Relaxed structures: Ir3Pt

In Ir3Pt, every Pt atom was replaced by Ni, Cu, Pd or Au. Each began in the structure of Ir3Pt, and the atoms and the lattice relaxed within its symmetry.

Ir3Pt (R-3m), relaxed in PBEsol (VASP):
{"group": "R-3m", "cell": {"a": 2.727, "c": 26.658}, "sites": [["Ir", "3a", 0, 0, 0], ["Ir", "6c", 0, 0, 0.2517], ["Pt", "3b", 0, 0, 0.5]]}

Ir3Pt (R-3m), relaxed in LDA (our DFT code):
{"group": "R-3m", "cell": {"a": 2.712, "c": 26.505}, "sites": [["Ir", "3a", 0, 0, 0], ["Ir", "6c", 0, 0, 0.2518], ["Pt", "3b", 0, 0, 0.5]]}

Ir3Ni (R-3m), spin-polarized, relaxed in LDA (our DFT code):
{"group": "R-3m", "cell": {"a": 2.668, "c": 25.356}, "sites": [["Ir", "3a", 0, 0, 0], ["Ir", "6c", 0, 0, 0.2464], ["Ni", "3b", 0, 0, 0.5]]}

Ir3Ni (R-3m), spin-polarized, relaxed in r2SCAN (our DFT code) (doubtful):
{"group": "R-3m", "cell": {"a": 2.694, "c": 25.684}, "sites": [["Ir", "3a", 0, 0, 0], ["Ir", "6c", 0, 0, 0.2467], ["Ni", "3b", 0, 0, 0.5]]}

Ir3Cu (R-3m), relaxed in LDA (our DFT code):
{"group": "R-3m", "cell": {"a": 2.68, "c": 25.582}, "sites": [["Cu", "3b", 0, 0, 0.5], ["Ir", "3a", 0, 0, 0], ["Ir", "6c", 0, 0, 0.2481]]}

Ir3Cu (R-3m), relaxed in r2SCAN (our DFT code):
{"group": "R-3m", "cell": {"a": 2.706, "c": 25.869}, "sites": [["Cu", "3b", 0, 0, 0.5], ["Ir", "3a", 0, 0, 0], ["Ir", "6c", 0, 0, 0.2484]]}

Ir3Pd (R-3m), relaxed in PBEsol (VASP) (doubtful):
{"group": "R-3m", "cell": {"a": 2.718, "c": 26.566}, "sites": [["Ir", "3a", 0, 0, 0], ["Ir", "6c", 0, 0, 0.2515], ["Pd", "3b", 0, 0, 0.5]]}

Ir3Pd (R-3m), relaxed in LDA (our DFT code):
{"group": "R-3m", "cell": {"a": 2.701, "c": 26.39}, "sites": [["Ir", "3a", 0, 0, 0], ["Ir", "6c", 0, 0, 0.2514], ["Pd", "3b", 0, 0, 0.5]]}

Ir3Pd (R-3m), relaxed in r2SCAN (our DFT code):
{"group": "R-3m", "cell": {"a": 2.728, "c": 26.699}, "sites": [["Ir", "3a", 0, 0, 0], ["Ir", "6c", 0, 0, 0.2518], ["Pd", "3b", 0, 0, 0.5]]}

Ir3Au (R-3m), relaxed in LDA (our DFT code):
{"group": "R-3m", "cell": {"a": 2.73, "c": 26.935}, "sites": [["Au", "3b", 0, 0, 0.5], ["Ir", "3a", 0, 0, 0], ["Ir", "6c", 0, 0, 0.2539]]}

Ir3Cu (R-3m), held on the lattice of Ir3Pt, relaxed in PBEsol (VASP):
{"group": "R-3m", "cell": {"a": 2.727, "c": 26.658}, "sites": [["Cu", "3b", 0, 0, 0.5], ["Ir", "3a", 0, 0, 0], ["Ir", "6c", 0, 0, 0.2496]]}

Ir3Cu (R-3m), held on the lattice of Ir3Pt, relaxed in LDA (our DFT code):
{"group": "R-3m", "cell": {"a": 2.712, "c": 26.504}, "sites": [["Cu", "3b", 0, 0, 0.5], ["Ir", "3a", 0, 0, 0], ["Ir", "6c", 0, 0, 0.2494]]}

Ir3Cu (R-3m), held on the lattice of Ir3Pt, relaxed in r2SCAN (our DFT code):
{"group": "R-3m", "cell": {"a": 2.737, "c": 26.756}, "sites": [["Cu", "3b", 0, 0, 0.5], ["Ir", "3a", 0, 0, 0], ["Ir", "6c", 0, 0, 0.2496]]}
